BaVSe3 (Pm-3m)

This crystal was built from BaVO3 (Pm-3m) by replacing O by Se.

Structure relaxed by r2SCAN in the program VASP. Also run on that structure: LDA (VASP). Relaxed separately: PBEsol (GPAW).

Computing times, on virtual CPUs of a shared Intel Xeon server
Method | k-points | One run
r2SCAN (VASP) | 9×9×9 | not given
r2SCAN (GPAW) | 9×9×9 | 2.2 min on 8 CPUs
PBEsol (GPAW) | 9×9×9 | 2.2 min on 4 CPUs
LDA (VASP) | 9×9×9 | not given
r2SCAN-L (VASP) | 9×9×9 | not given
revTPSS (VASP) | 9×9×9 | not given
PBEsol+DMFT (w2dynamics) | 12×12×12 | not given
One run is the wall time to compute the 5-atom cell from scratch, at fixed geometry with those k-points, plus any analysis of its bands, orbitals and charges, which differs between methods. DMFT's k-points and times are for primitive cells, which can have fewer atoms, and one run covers its bands and all the iterations of its loop.

A machine-learned potential finds that this structure, once disturbed, distorts and gains at least 71 meV per atom. r2SCAN tends to overstate a metal's moments. The density of states is a broadened average over interpolated bands, and can be 20% or more from the value at the Fermi level itself. The spins were started parallel, and another order may lie lower.

The crystal is cubic, Pm-3m (No. 221), with a = 5.009 Å. Its sites are Se 3c (0, 1/2, 1/2); V 1b (1/2, 1/2, 1/2); Ba 1a (0, 0, 0).

Formation energy (eV/atom): r2SCAN gives −1.312, PBEsol gives −1.090
Spin moment per atom (μB): r2SCAN gives 0.24, PBEsol gives 0.21, LDA gives 0.10
Volume per atom (Å³): r2SCAN gives 25.14, PBEsol gives 23.93
Density of states at E_F (states/eV per atom): r2SCAN gives 1.06, PBEsol gives 0.96, LDA gives 0.95

It has no band gap in r2SCAN, and the states at the Fermi level are mainly V d and Se p. The hybrid HSE06 in the program VASP has no result, as it failed a test of convergence. Dynamical mean-field theory (PBEsol+DMFT in w2dynamics; U = 5.8 eV and J = 0.64 eV on V d; a static U of 3 eV on Se p) describes the paramagnet at 600 K. Such results depend on U and J, and some true Mott insulators stay metals. The paramagnet is a metal whose quasiparticles are damped, so its mass enhancement is rough. It has a mass enhancement of 1.8 and unscreened d moments of up to 1.2 μB.

A sample of this composition has been made, with a cell that fits P63/mmc (quoted by Akrap, 2008).